Relaxed structures: P

Hydrostatic pressure was applied to P. The atoms and the lattice relaxed at each pressure.

P (Cmce), relaxed in optB86b-vdW (VASP):
{"group": "Cmce", "cell": {"a": 3.329, "b": 10.502, "c": 4.352}, "sites": [["P", "8f", 0, 0.103, 0.5781]]}

P (Cmce), relaxed in LDA (SIESTA):
{"group": "Cmce", "cell": {"a": 3.336, "b": 10.14, "c": 4.093}, "sites": [["P", "8f", 0, 0.108, 0.5673]]}

P (Cmce), at 0.5 GPa, relaxed in PBE+D3(BJ) (GPAW):
{"group": "Cmce", "cell": {"a": 3.332, "b": 10.129, "c": 4.107}, "sites": [["P", "8f", 0, 0.1075, 0.5693]]}

P (Cmce), at 0.5 GPa, relaxed in optB86b-vdW (VASP):
{"group": "Cmce", "cell": {"a": 3.329, "b": 10.412, "c": 4.31}, "sites": [["P", "8f", 0, 0.104, 0.5766]]}

P (Cmce), at 0.5 GPa, relaxed in r2SCAN+D3(BJ) (VASP) (doubtful: it relaxed to a cell whose proportions differ from the given one's by over 8%):
{"group": "Cmce", "cell": {"a": 3.287, "b": 10.506, "c": 4.404}, "sites": [["P", "8f", 0, 0.1005, 0.5841]]}

P (Cmce), at 0.5 GPa, relaxed in LDA (SIESTA):
{"group": "Cmce", "cell": {"a": 3.34, "b": 10.088, "c": 4.041}, "sites": [["P", "8f", 0, 0.1088, 0.5651]]}

P (Cmce), at 1 GPa, relaxed in PBE+D3(BJ) (GPAW):
{"group": "Cmce", "cell": {"a": 3.336, "b": 10.071, "c": 4.049}, "sites": [["P", "8f", 0, 0.1084, 0.567]]}

P (Cmce), at 1 GPa, relaxed in optB86b-vdW (VASP):
{"group": "Cmce", "cell": {"a": 3.329, "b": 10.336, "c": 4.272}, "sites": [["P", "8f", 0, 0.1049, 0.5752]]}

P (Cmce), at 1 GPa, relaxed in r2SCAN+D3(BJ) (VASP) (doubtful: it relaxed to a cell whose proportions differ from the given one's by over 8%):
{"group": "Cmce", "cell": {"a": 3.286, "b": 10.421, "c": 4.369}, "sites": [["P", "8f", 0, 0.1014, 0.5829]]}

P (Cmce), at 1 GPa, relaxed in LDA (SIESTA):
{"group": "Cmce", "cell": {"a": 3.345, "b": 10.044, "c": 3.993}, "sites": [["P", "8f", 0, 0.1095, 0.5631]]}

P (Cmce), at 2 GPa, relaxed in PBE+D3(BJ) (GPAW) (doubtful):
{"group": "Cmce", "cell": {"a": 3.345, "b": 9.98, "c": 3.942}, "sites": [["P", "8f", 0, 0.1099, 0.5624]]}

P (Cmce), at 2 GPa, relaxed in optB86b-vdW (VASP):
{"group": "Cmce", "cell": {"a": 3.33, "b": 10.215, "c": 4.199}, "sites": [["P", "8f", 0, 0.1064, 0.5725]]}

P (Cmce), at 2 GPa, relaxed in r2SCAN+D3(BJ) (VASP) (doubtful: it relaxed to a cell whose proportions differ from the given one's by over 8%):
{"group": "Cmce", "cell": {"a": 3.284, "b": 10.283, "c": 4.304}, "sites": [["P", "8f", 0, 0.1031, 0.5806]]}

P (Cmce), at 2 GPa, relaxed in LDA (SIESTA):
{"group": "Cmce", "cell": {"a": 3.353, "b": 9.965, "c": 3.912}, "sites": [["P", "8f", 0, 0.1106, 0.5595]]}
